Relaxed structures from a DFT study of Si on B's site in BN (F-43m)

They can include metastable forms and reference structures, such as a clean host or a free molecule. Learned potentials proposed many of the starting structures, and made any amorphous part.

A periodic cell (B139N140Si, charge -1), relaxed in r2SCAN:
280
Lattice="0 -10.829 -7.2194 10.829 7.2194 0 7.2194 0 10.829" pbc="T T T"
N 0.927 -9.912 -6.292
N 2.711 -8.12 -6.32
N 9.855 -4.6 -6.159
B 3.609 -9.027 -5.413
B 1.804 -7.218 -5.418
B 5.411 -7.225 -5.413
B 7.211 -5.427 -5.411
B 8.993 -3.619 -5.365
B 10.822 -1.795 -5.411
N 2.71 -9.93 -4.507
N 0.898 -8.117 -4.512
N 4.509 -8.126 -4.512
N 2.707 -6.318 -4.518
N 6.31 -6.325 -4.507
N 4.513 -4.514 -4.517
N 8.096 -4.518 -4.486
N 6.317 -2.708 -4.515
N 9.919 -2.705 -4.503
B 1.8 -9.022 -3.611
B 3.606 -7.22 -3.614
B 7.214 -7.228 -3.604
B 1.806 -5.418 -3.616
B 5.41 -5.418 -3.612
B 9.016 -5.425 -3.596
B 3.613 -3.615 -3.616
B 7.207 -3.612 -3.602
B 10.825 -3.61 -3.606
B 9.02 -1.8 -3.608
B 10.825 0.005 -3.611
N 2.699 -8.117 -2.716
N 6.313 -8.125 -2.707
N 4.509 -6.315 -2.717
N 8.116 -6.323 -2.7
N 2.714 -4.522 -2.714
N 6.31 -4.512 -2.705
N 9.922 -4.515 -2.704
N 4.519 -2.713 -2.713
N 8.117 -2.706 -2.705
N 11.722 -2.705 -2.713
N 6.317 -0.904 -2.709
N 9.921 -0.898 -2.708
N 8.119 0.903 -2.708
N 11.728 0.905 -2.712
B 3.6 -9.018 -1.807
B 5.405 -7.217 -1.811
B 3.61 -5.419 -1.811
B 7.215 -5.414 -1.805
B 10.829 -5.415 -1.8
B 1.814 -3.626 -1.813
B 5.415 -3.614 -1.806
B 9.022 -3.609 -1.804
B 12.629 -3.602 -1.807
B 3.623 -1.815 -1.813
B 7.218 -1.805 -1.805
B 10.824 -1.801 -1.808
B 5.416 -0.002 -1.807
B 9.021 0.003 -1.805
B 12.628 0.003 -1.81
B 7.218 1.805 -1.804
B 10.827 1.806 -1.807
N 1.06 -0.992 -0.973
N 4.502 -8.098 -0.928
N 8.119 -8.124 -0.901
N 2.701 -6.311 -0.91
N 6.315 -6.309 -0.913
N 9.925 -6.318 -0.901
N 4.517 -4.519 -0.905
N 8.121 -4.511 -0.904
N 11.728 -4.51 -0.904
N 2.738 -2.739 -0.905
N 6.317 -2.708 -0.903
N 9.923 -2.705 -0.904
N 13.511 -2.699 -0.926
N 4.516 -0.907 -0.904
N 8.119 -0.902 -0.902
N 11.721 -0.896 -0.909
N 6.315 0.899 -0.902
N 9.921 0.904 -0.903
N 8.116 2.7 -0.9
N 11.735 2.701 -0.903
N 9.932 4.473 -0.895
B 5.371 -9.031 0.006
B 3.6 -7.216 -0.01
B 7.209 -7.21 -0.013
B 5.414 -5.416 -0.004
B 9.024 -5.413 0
B 12.64 -5.405 0.003
B 3.622 -3.626 -0.001
B 7.219 -3.61 0
B 10.831 -3.607 -0.001
B 14.45 -3.568 0.012
B 1.863 -1.842 -0.004
B 5.416 -1.808 0.001
B 9.023 -1.804 0
B 12.629 -1.796 -0.009
B 3.615 -0.004 0.001
B 7.218 -0.001 0.001
B 10.824 0.004 -0.003
B 5.412 1.801 0.002
B 9.02 1.804 0.002
B 12.631 1.804 -0.003
B 7.212 3.601 0.007
B 10.827 3.595 0.001
B 9.017 5.4 0.003
N 15.264 -2.631 0.826
N 6.309 -8.085 0.87
N 4.505 -6.307 0.895
N 8.123 -6.311 0.897
N 11.733 -6.316 0.902
N 2.706 -4.514 0.903
N 6.318 -4.511 0.901
N 9.927 -4.51 0.9
N 13.534 -4.505 0.9
N 4.517 -2.712 0.904
N 8.121 -2.707 0.902
N 11.729 -2.703 0.898
N 2.721 -0.912 0.909
N 6.317 -0.905 0.903
N 9.924 -0.901 0.902
N 13.509 -0.877 0.892
N 4.511 0.898 0.904
N 8.118 0.899 0.905
N 11.721 0.908 0.902
N 6.309 2.696 0.906
N 9.923 2.699 0.911
N 8.105 4.476 0.924
N 11.735 4.505 0.908
B 7.2 -8.956 1.773
B 5.403 -7.209 1.793
B 9.029 -7.211 1.803
B 7.22 -5.413 1.802
B 10.834 -5.411 1.803
B 5.416 -3.612 1.806
B 9.026 -3.609 1.804
B 12.643 -3.606 1.801
B 3.617 -1.81 1.812
B 7.22 -1.806 1.806
B 10.831 -1.804 1.802
B 14.444 -1.81 1.761
B 1.814 -0.005 1.816
B 5.414 -0.004 1.808
B 9.023 -0.002 1.807
B 12.627 0.006 1.796
B 7.214 1.798 1.81
B 10.824 1.803 1.808
B 14.434 1.807 1.803
B 9.014 3.592 1.818
B 12.634 3.605 1.809
B 10.824 5.379 1.865
B 16.553 -3.902 2.114
N 6.262 -9.715 2.652
N 8.132 -8.101 2.701
N 6.315 -6.31 2.703
N 9.932 -6.312 2.704
N 4.511 -4.51 2.707
N 8.123 -4.511 2.705
N 11.732 -4.511 2.705
N 15.306 -4.55 2.741
N 6.319 -2.709 2.708
N 9.928 -2.707 2.705
N 13.536 -2.705 2.699
N 4.516 -0.906 2.712
N 8.121 -0.905 2.708
N 11.729 -0.9 2.705
N 15.309 -0.864 2.698
N 6.314 0.896 2.71
N 9.924 0.899 2.712
N 13.524 0.915 2.706
N 8.117 2.693 2.718
N 11.728 2.705 2.713
N 9.923 4.481 2.741
N 13.538 4.51 2.711
N 11.735 6.31 2.722
B 9.03 -9.016 3.604
B 7.219 -7.21 3.606
B 10.832 -7.218 3.608
B 5.413 -5.412 3.608
B 9.027 -5.413 3.606
B 12.636 -5.415 3.608
B 7.221 -3.611 3.61
B 10.834 -3.61 3.605
B 14.437 -3.613 3.597
B 5.417 -1.807 3.615
B 9.026 -1.808 3.609
B 12.641 -1.807 3.598
B 16.211 -1.734 3.589
B 3.612 -0.001 3.617
B 7.218 -0.005 3.615
B 10.829 -0.004 3.609
B 14.426 0.012 3.598
B 5.411 1.801 3.614
B 9.02 1.795 3.619
B 12.631 1.807 3.611
B 10.826 3.594 3.627
B 14.44 3.61 3.614
B 12.639 5.412 3.62
N 8.124 -6.314 4.509
N 11.731 -6.319 4.511
N 6.317 -4.513 4.51
N 9.93 -4.513 4.507
N 13.533 -4.516 4.516
N 4.512 -2.707 4.514
N 8.124 -2.71 4.51
N 11.735 -2.708 4.506
N 15.343 -2.706 4.507
N 6.318 -0.906 4.513
N 9.929 -0.906 4.511
N 13.536 -0.9 4.507
N 17.14 -0.88 4.519
N 4.51 0.903 4.513
N 8.12 0.895 4.518
N 11.731 0.901 4.513
N 15.337 0.91 4.512
N 9.925 2.696 4.524
N 13.536 2.71 4.516
N 11.731 4.508 4.521
N 13.535 6.317 4.515
B 7.221 -5.414 5.41
B 10.83 -5.416 5.41
B 5.417 -3.609 5.415
B 9.027 -3.614 5.409
B 12.636 -3.613 5.409
B 7.22 -1.808 5.417
B 10.835 -1.809 5.407
B 14.439 -1.805 5.407
B 5.412 0.001 5.425
B 9.024 -0.007 5.417
B 12.638 -0.002 5.409
B 16.242 0.01 5.416
B 7.21 1.799 5.423
B 10.829 1.799 5.42
B 14.439 1.808 5.415
B 9.021 3.603 5.421
B 12.637 3.612 5.421
B 14.442 5.423 5.424
N 8.124 -4.519 6.308
N 6.319 -2.715 6.312
N 9.934 -2.714 6.308
N 8.128 -0.909 6.314
N 11.74 -0.905 6.308
N 15.338 -0.9 6.316
N 6.311 0.902 6.318
N 9.929 0.898 6.318
N 13.537 0.903 6.316
N 17.144 0.908 6.318
N 11.733 2.707 6.32
N 15.341 2.709 6.318
N 13.538 4.515 6.321
N 15.339 6.323 6.317
B 7.226 -3.617 7.213
B 9.03 -1.818 7.211
B 12.638 -1.807 7.213
B 7.209 -0.006 7.218
B 10.842 -0.005 7.207
B 14.438 0.001 7.217
B 9.021 1.802 7.222
B 12.637 1.806 7.219
B 16.243 1.808 7.219
B 10.831 3.611 7.221
B 14.443 3.616 7.224
B 16.246 5.425 7.215
N 8.143 -2.742 8.105
N 6.352 -0.941 8.087
N 9.955 -0.91 8.097
N 8.119 0.901 8.125
N 11.736 0.901 8.119
N 9.929 2.708 8.121
N 13.537 2.707 8.123
N 17.146 2.703 8.118
N 15.344 4.515 8.125
B 7.223 -1.82 9.017
B 9.075 -0.011 8.995
B 10.834 1.807 9.022
B 12.636 3.611 9.026
B 16.246 3.602 9.028
B 14.434 5.426 9.025
N 9.938 0.902 9.922
N 11.732 2.705 9.926
N 13.531 4.506 9.928
Si 17.918 7.106 10.699

A periodic cell (B63N64Si, charge +1), relaxed in HSE06:
128
Lattice="-7.2194 0 7.2194 0 7.2194 7.2194 -7.2194 7.2194 0" pbc="T T T"
Si 0 -0.001 0
B -1.841 1.841 0.004
B -3.609 3.61 0.004
B -5.377 5.377 0.004
B -1.841 0.004 1.841
B -3.616 1.809 1.81
B -0.004 1.841 1.842
B -5.41 3.603 1.81
B -1.809 3.615 1.811
B -7.215 5.377 1.843
B -3.604 5.409 1.81
B -5.378 7.216 1.842
N -2.708 2.707 2.708
N -4.512 4.51 2.707
N -6.315 6.315 2.71
N -8.123 8.122 2.71
B -3.61 0.001 3.61
B -5.41 1.808 3.605
B -1.809 1.808 3.617
B -7.217 3.609 3.61
B -3.61 3.609 3.611
B -0.003 3.61 3.61
B -9.026 5.413 3.618
B -5.411 5.41 3.616
B -1.809 5.41 3.606
B -7.219 7.219 3.619
B -3.609 7.216 3.611
B -5.413 9.024 3.617
N -4.511 2.707 4.511
N -6.316 4.512 4.512
N -2.708 4.51 4.511
N -8.122 6.316 4.511
N -4.513 6.315 4.511
N -9.927 8.122 4.511
N -6.317 8.122 4.512
N -8.122 9.926 4.512
B -5.378 0.002 5.379
B -7.217 1.841 5.379
B -3.604 1.808 5.411
B -9.025 3.616 5.415
B -5.41 3.615 5.412
B -1.808 3.604 5.412
B -10.821 5.413 5.415
B -7.218 5.416 5.417
B -3.615 5.41 5.411
B -0.003 5.377 5.378
B -9.023 7.22 5.416
B -5.416 7.218 5.417
B -1.842 7.216 5.379
B -7.221 9.021 5.417
B -3.617 9.025 5.414
B -5.413 10.821 5.414
N -6.315 2.71 6.314
N -8.121 4.512 6.316
N -4.512 4.512 6.315
N -9.926 6.317 6.316
N -6.316 6.316 6.316
N -2.711 6.315 6.315
N -11.729 8.123 6.314
N -8.122 8.121 6.317
N -4.513 8.122 6.316
N -9.926 9.926 6.314
N -6.317 9.925 6.315
N -8.122 11.728 6.315
B -5.378 1.84 7.217
B -7.219 3.617 7.22
B -3.61 3.609 7.218
B -9.023 5.415 7.221
B -5.416 5.415 7.219
B -1.841 5.378 7.217
B -10.821 7.219 7.22
B -7.219 7.219 7.22
B -3.618 7.219 7.22
B -9.023 9.023 7.219
B -5.417 9.022 7.222
B -7.219 10.819 7.22
N -8.123 2.71 8.122
N -9.926 4.512 8.122
N -6.317 4.512 8.12
N -11.728 6.315 8.123
N -8.122 6.317 8.12
N -4.512 6.317 8.12
N -9.925 8.121 8.12
N -6.317 8.12 8.121
N -2.711 8.123 8.122
N -11.72 9.937 8.121
N -8.122 9.925 8.121
N -4.512 9.926 8.122
N -9.938 11.72 8.121
N -6.315 11.728 8.122
N -13.468 8.19 8.19
N -8.19 13.466 8.191
B -5.414 3.616 9.026
B -7.221 5.416 9.023
B -3.617 5.413 9.026
B -9.023 7.218 9.024
B -5.415 7.22 9.024
B -10.822 9.024 9.026
B -7.217 9.022 9.023
B -9.025 10.821 9.026
N -8.123 4.513 9.925
N -9.926 6.315 9.925
N -6.317 6.317 9.925
N -11.719 8.12 9.937
N -8.121 8.121 9.924
N -4.512 8.122 9.925
N -13.537 9.938 9.937
N -9.926 9.925 9.925
N -6.315 9.926 9.925
N -11.732 11.731 9.925
N -8.122 11.72 9.937
N -9.937 13.536 9.936
B -5.413 5.413 10.822
B -7.219 7.219 10.822
B -9.025 9.025 10.822
B -10.829 10.828 10.829
N -8.123 6.315 11.727
N -9.937 8.121 11.719
N -6.315 8.123 11.728
N -11.732 9.926 11.73
N -8.122 9.938 11.719
N -13.536 11.72 11.719
N -9.926 11.731 11.731
N -11.72 13.535 11.72
N -8.191 8.191 13.466
N -9.938 9.937 13.536
N -11.72 11.72 13.535
N -13.467 13.465 13.466

A periodic cell (B63N64Si, net moment 1 μB), relaxed in HSE06:
128
Lattice="-7.2194 0 7.2194 0 7.2194 7.2194 -7.2194 7.2194 0" pbc="T T T"
B -3.608 3.61 0.001
B -3.613 1.808 1.813
B -5.411 3.606 1.813
B -1.807 3.614 1.813
B -7.214 5.384 1.847
B -3.603 5.411 1.813
B -9.056 7.224 1.848
B -7.221 9.055 1.849
B -5.38 7.216 1.85
N -2.707 2.708 2.709
N -4.51 4.511 2.708
N -6.313 6.314 2.714
N -8.123 8.124 2.714
B -3.608 0.002 3.608
B -1.808 1.808 3.615
B -7.216 3.61 3.608
B -3.609 3.61 3.61
B -9.025 5.414 3.615
B -5.41 5.41 3.615
B -7.218 7.219 3.617
B -3.608 7.217 3.608
B -5.412 9.025 3.615
N -4.511 2.707 4.512
N -6.316 4.511 4.513
N -2.706 4.512 4.512
N -8.121 6.317 4.514
N -4.512 6.316 4.513
N -9.925 8.123 4.513
N -6.315 8.122 4.514
N -8.121 9.927 4.513
B -7.216 1.835 5.39
B -9.024 3.615 5.416
B -5.411 3.614 5.418
B -10.821 5.414 5.415
B -7.217 5.415 5.42
B -3.614 5.411 5.417
B -12.601 7.222 5.389
B -9.023 7.221 5.42
B -5.415 7.218 5.42
B -1.84 7.218 5.388
B -10.822 9.027 5.418
B -7.219 9.024 5.42
B -3.615 9.025 5.416
B -9.026 10.826 5.418
B -5.412 10.824 5.416
B -7.218 12.6 5.389
N -6.316 2.711 6.316
N -8.121 4.511 6.316
N -4.511 4.511 6.317
N -9.925 6.316 6.316
N -6.316 6.316 6.317
N -2.712 6.316 6.315
N -11.724 8.122 6.316
N -8.121 8.122 6.317
N -4.512 8.122 6.316
N -9.925 9.927 6.317
N -6.315 9.927 6.316
N -8.12 11.728 6.316
B -5.386 1.831 7.213
B -7.218 3.615 7.218
B -3.608 3.61 7.218
B -9.022 5.415 7.219
B -5.415 5.414 7.218
B -1.833 5.387 7.213
B -10.82 7.22 7.218
B -7.218 7.219 7.219
B -3.615 7.219 7.218
B -9.023 9.024 7.218
B -5.415 9.024 7.219
B -1.841 9.058 7.218
B -7.217 10.825 7.218
N -8.123 2.709 8.123
N -9.925 4.512 8.122
N -6.316 4.511 8.122
N -11.727 6.315 8.124
N -8.121 6.316 8.121
N -4.512 6.317 8.122
N -9.925 8.122 8.122
N -6.316 8.122 8.121
N -2.711 8.123 8.124
N -11.721 9.935 8.121
N -8.121 9.928 8.122
N -4.512 9.927 8.122
N -9.935 11.724 8.121
N -6.314 11.731 8.123
N -13.469 8.184 8.201
N -8.184 13.476 8.195
B -7.218 5.415 9.027
B -9.023 7.219 9.027
B -5.415 7.22 9.027
B -10.822 9.025 9.03
B -7.217 9.024 9.027
B -12.631 10.833 9.03
B -9.025 10.825 9.03
B -10.833 12.633 9.03
N -8.122 4.512 9.925
N -9.925 6.315 9.925
N -6.315 6.316 9.924
N -11.718 8.121 9.939
N -8.121 8.122 9.923
N -4.511 8.123 9.925
N -13.535 9.937 9.938
N -9.925 9.927 9.925
N -6.315 9.927 9.925
N -11.731 11.732 9.925
N -8.121 11.722 9.938
N -9.936 13.538 9.938
B -7.219 3.61 10.827
B -9.027 5.411 10.822
B -5.412 5.414 10.82
B -7.218 7.22 10.817
B -9.025 9.025 10.82
B -5.411 9.027 10.821
B -10.828 10.83 10.827
N -8.122 6.316 11.725
N -9.938 8.121 11.717
N -6.315 8.122 11.724
N -11.73 9.926 11.731
N -8.12 9.937 11.718
N -13.535 11.721 11.718
N -9.925 11.732 11.731
N -11.718 13.538 11.718
N -8.202 8.197 13.463
N -9.938 9.938 13.534
N -11.716 11.72 13.534
N -13.457 13.458 13.463
Si -7.214 7.224 14.418
B -12.597 12.598 14.437

A periodic cell (B63N64Si, charge -1), relaxed in HSE06:
128
Lattice="-7.2194 0 7.2194 0 7.2194 7.2194 -7.2194 7.2194 0" pbc="T T T"
B -0.01 1.812 1.802
B -9.055 7.21 1.849
B -5.415 7.222 1.806
B -7.228 5.381 1.859
N -2.711 2.709 2.704
N -4.513 4.513 2.706
N -6.317 6.312 2.712
N -8.13 8.123 2.71
B -1.809 1.808 3.61
B -3.61 3.615 3.611
B -5.409 5.422 3.615
B -7.221 7.219 3.61
N -4.515 2.709 4.508
N -6.319 4.516 4.508
N -2.709 4.515 4.511
N -8.128 6.316 4.507
N -4.515 6.322 4.509
N -9.93 8.121 4.508
N -6.322 8.121 4.505
N -8.126 9.921 4.506
B -3.611 1.808 5.412
B -7.24 1.872 5.382
B -5.414 3.619 5.414
B -7.223 5.416 5.412
B -3.617 5.426 5.415
B -12.591 7.211 5.384
B -9.028 7.219 5.412
B -5.41 7.221 5.41
B -7.22 9.022 5.411
B -9.025 10.821 5.415
B -7.221 12.618 5.403
B -1.496 6.924 5.727
N -6.315 2.728 6.306
N -8.129 4.517 6.309
N -4.519 4.513 6.312
N -9.932 6.316 6.31
N -6.322 6.318 6.311
N -2.745 6.278 6.347
N -11.728 8.123 6.308
N -8.127 8.12 6.312
N -4.514 8.121 6.307
N -9.932 9.922 6.312
N -6.316 9.919 6.312
N -8.12 11.692 6.318
Si -0.139 7.105 7.083
B -5.418 1.813 7.211
B -9.057 1.869 7.199
B -7.225 3.619 7.215
B -3.619 3.606 7.219
B -12.584 5.382 7.212
B -9.028 5.416 7.217
B -5.418 5.417 7.216
B -1.815 5.401 7.217
B -10.83 7.219 7.219
B -7.223 7.218 7.217
B -3.614 7.214 7.205
B -9.029 9.023 7.22
B -5.413 9.017 7.211
B -7.223 10.814 7.218
N -8.132 2.727 8.123
N -9.93 4.516 8.12
N -6.323 4.516 8.115
N -11.727 6.311 8.12
N -8.127 6.318 8.116
N -4.518 6.316 8.119
N -13.523 8.137 8.134
N -9.933 8.121 8.116
N -6.321 8.119 8.118
N -2.707 8.121 8.114
N -11.744 9.926 8.108
N -8.126 9.919 8.122
N -4.514 9.924 8.117
N -9.948 11.703 8.126
N -6.316 11.726 8.122
N -8.199 13.447 8.276
B -9.026 3.619 9.026
B -5.425 3.607 9.016
B -10.825 5.422 9.031
B -7.225 5.417 9.022
B -3.621 5.404 9.019
B -9.03 7.221 9.03
B -5.419 7.215 9.021
B -10.844 9.025 9.02
B -7.229 9.018 9.028
B -3.612 9.023 9.019
B -9.042 10.82 9.022
B -5.415 10.824 9.025
N -8.127 4.513 9.92
N -9.929 6.322 9.924
N -6.319 6.316 9.92
N -11.754 8.121 9.904
N -8.131 8.121 9.923
N -4.516 8.122 9.921
N -13.551 9.926 9.915
N -9.941 9.938 9.902
N -6.32 9.924 9.924
N -11.744 11.729 9.914
N -8.128 11.709 9.942
N -9.951 13.534 9.939
B -7.222 3.606 10.821
B -9.025 5.427 10.825
B -5.421 5.404 10.819
B -7.235 7.216 10.826
B -3.616 7.215 10.824
B -10.82 7.257 10.839
B -12.64 9.026 10.817
B -9.071 9.012 10.835
B -5.42 9.024 10.827
B -10.843 10.823 10.817
B -7.231 10.827 10.828
B -9.034 12.627 10.83
N -8.092 6.28 11.696
N -6.324 8.123 11.73
N -10.006 8.193 11.65
N -11.755 9.938 11.718
N -8.133 9.954 11.702
N -13.532 11.704 11.71
N -9.936 11.732 11.722
N -11.718 13.533 11.707
B -10.824 9.011 12.588
B -12.637 10.819 12.618
B -9.037 10.833 12.623
B -10.828 12.626 12.625
N -8.182 8.336 13.472
N -9.955 9.953 13.524
N -11.716 11.709 13.53
N -13.385 13.448 13.457
B -10.831 10.827 14.429

A periodic cell (B63N64Si, charge +1), relaxed in DD-RSH-CAM:
128
Lattice="-7.2194 0 7.2194 0 7.2194 7.2194 -7.2194 7.2194 0" pbc="T T T"
Si 0 -0.001 0
B -1.841 1.841 0.004
B -3.609 3.61 0.004
B -5.377 5.377 0.004
B -1.841 0.004 1.842
B -3.616 1.809 1.81
B -0.004 1.841 1.842
B -5.41 3.603 1.81
B -1.809 3.615 1.811
B -7.215 5.377 1.843
B -3.604 5.409 1.81
B -5.378 7.216 1.842
N -2.708 2.707 2.708
N -4.512 4.51 2.707
N -6.315 6.315 2.71
N -8.123 8.123 2.71
B -3.61 0.001 3.61
B -5.41 1.808 3.605
B -1.809 1.808 3.617
B -7.217 3.609 3.61
B -3.61 3.609 3.611
B -0.003 3.61 3.61
B -9.025 5.413 3.618
B -5.41 5.409 3.616
B -1.809 5.41 3.606
B -7.219 7.219 3.619
B -3.609 7.216 3.611
B -5.413 9.024 3.617
N -4.511 2.707 4.511
N -6.316 4.512 4.512
N -2.708 4.51 4.511
N -8.122 6.316 4.511
N -4.513 6.315 4.511
N -9.927 8.122 4.511
N -6.317 8.122 4.512
N -8.122 9.926 4.511
B -5.378 0.002 5.379
B -7.217 1.841 5.379
B -3.603 1.809 5.411
B -9.025 3.617 5.415
B -5.41 3.615 5.411
B -1.808 3.603 5.412
B -10.821 5.413 5.415
B -7.218 5.416 5.417
B -3.615 5.41 5.411
B -0.003 5.377 5.379
B -9.023 7.22 5.416
B -5.416 7.218 5.417
B -1.842 7.216 5.379
B -7.221 9.021 5.418
B -3.617 9.025 5.415
B -5.413 10.821 5.414
N -6.315 2.71 6.314
N -8.121 4.512 6.316
N -4.512 4.512 6.315
N -9.925 6.317 6.316
N -6.316 6.316 6.316
N -2.711 6.315 6.315
N -11.728 8.123 6.314
N -8.122 8.121 6.317
N -4.513 8.122 6.316
N -9.926 9.926 6.314
N -6.317 9.925 6.315
N -8.122 11.727 6.315
B -5.378 1.84 7.217
B -7.219 3.617 7.22
B -3.61 3.609 7.218
B -9.023 5.415 7.221
B -5.416 5.415 7.219
B -1.841 5.378 7.217
B -10.821 7.219 7.22
B -7.219 7.219 7.22
B -3.618 7.219 7.22
B -9.023 9.023 7.219
B -5.417 9.022 7.222
B -7.219 10.819 7.22
N -8.123 2.711 8.122
N -9.926 4.512 8.122
N -6.317 4.512 8.12
N -11.728 6.315 8.123
N -8.122 6.317 8.12
N -4.512 6.317 8.12
N -9.925 8.121 8.12
N -6.317 8.12 8.121
N -2.711 8.123 8.122
N -11.72 9.937 8.12
N -8.122 9.925 8.121
N -4.512 9.926 8.122
N -9.937 11.72 8.12
N -6.315 11.727 8.122
N -13.469 8.189 8.189
N -8.189 13.467 8.19
B -5.414 3.616 9.026
B -7.221 5.416 9.023
B -3.617 5.413 9.026
B -9.023 7.218 9.024
B -5.416 7.22 9.024
B -10.822 9.024 9.025
B -7.217 9.022 9.023
B -9.025 10.821 9.026
N -8.123 4.513 9.925
N -9.926 6.315 9.925
N -6.317 6.317 9.925
N -11.72 8.12 9.937
N -8.121 8.121 9.924
N -4.512 8.122 9.925
N -13.537 9.937 9.937
N -9.926 9.925 9.925
N -6.315 9.926 9.925
N -11.732 11.731 9.925
N -8.122 11.72 9.937
N -9.937 13.536 9.936
B -5.413 5.413 10.822
B -7.219 7.219 10.822
B -9.025 9.024 10.822
B -10.829 10.828 10.83
N -8.123 6.315 11.727
N -9.937 8.121 11.719
N -6.315 8.123 11.727
N -11.732 9.925 11.73
N -8.122 9.937 11.719
N -13.536 11.72 11.719
N -9.926 11.731 11.731
N -11.72 13.536 11.72
N -8.19 8.19 13.467
N -9.938 9.937 13.536
N -11.72 11.72 13.535
N -13.468 13.467 13.467

A periodic cell (B63N64Si, net moment 1 μB), relaxed in DD-RSH-CAM:
128
Lattice="-7.2194 0 7.2194 0 7.2194 7.2194 -7.2194 7.2194 0" pbc="T T T"
B -3.608 3.61 0.001
B -3.613 1.808 1.814
B -5.411 3.606 1.813
B -1.808 3.614 1.813
B -7.214 5.383 1.848
B -3.603 5.411 1.813
B -9.056 7.224 1.848
B -7.221 9.055 1.849
B -5.38 7.216 1.85
N -2.707 2.708 2.709
N -4.51 4.511 2.708
N -6.313 6.315 2.714
N -8.123 8.124 2.714
B -3.608 0.002 3.608
B -1.808 1.808 3.615
B -7.217 3.61 3.608
B -3.609 3.61 3.61
B -9.025 5.414 3.615
B -5.41 5.41 3.615
B -7.218 7.219 3.617
B -5.412 9.025 3.615
N -4.511 2.707 4.512
N -6.316 4.511 4.513
N -2.706 4.511 4.511
N -8.121 6.317 4.514
N -4.512 6.316 4.513
N -9.925 8.123 4.513
N -6.315 8.122 4.513
N -8.121 9.927 4.513
B -7.216 1.836 5.39
B -9.024 3.615 5.416
B -5.411 3.614 5.418
B -10.821 5.414 5.416
B -7.217 5.415 5.42
B -3.614 5.411 5.417
B -12.6 7.222 5.389
B -9.023 7.221 5.42
B -5.415 7.218 5.42
B -1.84 7.218 5.388
B -10.822 9.027 5.418
B -7.219 9.024 5.42
B -3.615 9.024 5.416
B -9.026 10.826 5.418
B -5.412 10.824 5.416
B -7.218 12.6 5.389
N -6.316 2.711 6.316
N -8.121 4.512 6.316
N -4.511 4.511 6.317
N -9.925 6.317 6.316
N -6.316 6.316 6.317
N -2.712 6.316 6.315
N -11.724 8.122 6.315
N -8.12 8.122 6.317
N -4.512 8.122 6.316
N -9.925 9.927 6.316
N -6.315 9.927 6.315
N -8.12 11.728 6.316
B -5.386 1.832 7.213
B -7.218 3.615 7.218
B -3.608 3.61 7.218
B -9.022 5.415 7.219
B -5.415 5.414 7.218
B -1.834 5.386 7.213
B -10.82 7.22 7.218
B -7.218 7.219 7.219
B -3.616 7.219 7.218
B -9.023 9.024 7.218
B -5.415 9.024 7.219
B -1.841 9.058 7.218
B -7.217 10.824 7.218
N -8.123 2.709 8.123
N -9.925 4.512 8.122
N -6.316 4.511 8.122
N -11.727 6.315 8.124
N -8.12 6.317 8.121
N -4.512 6.317 8.122
N -9.925 8.122 8.122
N -6.316 8.122 8.121
N -2.711 8.123 8.124
N -11.721 9.935 8.121
N -8.121 9.928 8.122
N -4.512 9.927 8.122
N -9.935 11.724 8.121
N -6.314 11.73 8.123
N -13.47 8.184 8.199
N -8.183 13.477 8.194
B -7.218 5.415 9.027
B -9.023 7.219 9.027
B -5.415 7.22 9.027
B -10.822 9.025 9.03
B -7.217 9.024 9.027
B -12.631 10.833 9.03
B -9.025 10.825 9.03
B -10.833 12.633 9.03
N -8.122 4.512 9.925
N -9.925 6.316 9.925
N -6.315 6.316 9.924
N -11.718 8.121 9.939
N -8.121 8.122 9.923
N -4.511 8.123 9.925
N -13.536 9.937 9.938
N -9.925 9.927 9.925
N -6.315 9.927 9.925
N -11.731 11.732 9.925
N -8.121 11.722 9.938
N -9.936 13.538 9.937
B -7.219 3.61 10.828
B -9.027 5.411 10.822
B -5.412 5.414 10.82
B -10.827 7.218 10.828
B -7.218 7.22 10.818
B -9.025 9.025 10.82
B -5.411 9.027 10.821
B -10.828 10.83 10.827
N -8.122 6.316 11.725
N -9.938 8.121 11.718
N -6.315 8.122 11.724
N -11.73 9.926 11.731
N -8.12 9.936 11.718
N -13.535 11.721 11.718
N -9.925 11.732 11.731
N -11.719 13.538 11.718
N -8.201 8.195 13.464
N -9.938 9.938 13.534
N -11.717 11.72 13.534
N -13.459 13.46 13.464
Si -7.214 7.224 14.419
B -12.597 12.598 14.437
